Relaxed structures: ZnIn2S4

In a sheet of ZnIn2S4, every S atom was replaced by O, Se or Te. Each began in the structure of ZnIn2S4, and the atoms and the in-plane lattice relaxed within its symmetry.

A sheet of ZnIn2S4, relaxed in r2SCAN (GPAW):
7
Lattice="-1.9392 -3.3588 0 3.8784 0 0 0 0 22.4727" pbc="T T F"
S 0 0 6.407
In 0 -2.239 7.544
S 0 -2.239 9.935
In 1.939 -1.12 11.559
S 0 0 12.755
Zn 0 0 15.793
S 1.939 -1.12 15.972

A sheet of ZnIn2O4, relaxed in PBEsol (VASP):
7
Lattice="-1.6762 -2.9033 0 3.3525 0 0 0 0 20.757" pbc="T T F"
O 0 0 6.755
In 0 -1.936 7.496
O 0 -1.936 9.543
In 1.676 -0.968 10.797
O 0 0 11.651
Zn 0 0 13.798
O 1.676 -0.968 13.953

A sheet of ZnIn2Se4, relaxed in PBEsol (VASP):
7
Lattice="-2.0173 -3.4941 0 4.0346 0 0 0 0 22.9613" pbc="T T F"
Se 0 0 6.499
In 0 -2.329 7.737
Se 0 -2.329 10.271
In 2.017 -1.165 11.902
Se 0 0 13.231
Zn 0 0 15.965
Se 2.017 -1.165 16.484

A sheet of ZnIn2Se4, relaxed in r2SCAN (GPAW):
7
Lattice="-2.026 -3.509 0 4.0519 0 0 0 0 22.9613" pbc="T T F"
Se 0 0 6.466
In 0 -2.339 7.69
Se 0 -2.339 10.214
In 2.026 -1.17 11.882
Se 0 0 13.191
Zn 0 0 16.112
Se 2.026 -1.17 16.534

A sheet of ZnIn2Te4, relaxed in PBEsol (VASP):
7
Lattice="-2.1576 -3.7371 0 4.3153 0 0 0 0 23.8354" pbc="T T F"
Te 0 0 6.527
In 0 -2.491 7.888
Te 0 -2.491 10.627
In 2.158 -1.246 12.365
Te 0 0 13.85
Zn 0 0 16.662
Te 2.158 -1.246 17.38

A sheet of ZnIn2Te4, relaxed in LDA (GPAW):
7
Lattice="-2.1238 -3.6786 0 4.2477 0 0 0 0 23.8354" pbc="T T F"
Te 0 0 6.59
In 0 -2.452 7.94
Te 0 -2.452 10.645
In 2.124 -1.226 12.367
Te 0 0 13.847
Zn 0 0 16.593
Te 2.124 -1.226 17.318

A sheet of ZnIn2Se4, held on the lattice of ZnIn2S4, relaxed in PBEsol (VASP):
7
Lattice="-1.9303 -3.3434 0 3.8606 0 0 0 0 22.4727" pbc="T T F"
Se 0 0 6.025
In 0 -2.229 7.365
Se 0 -2.229 9.897
In 1.93 -1.114 11.58
Se 0 0 13.002
Zn 0 0 15.685
Se 1.93 -1.114 16.414
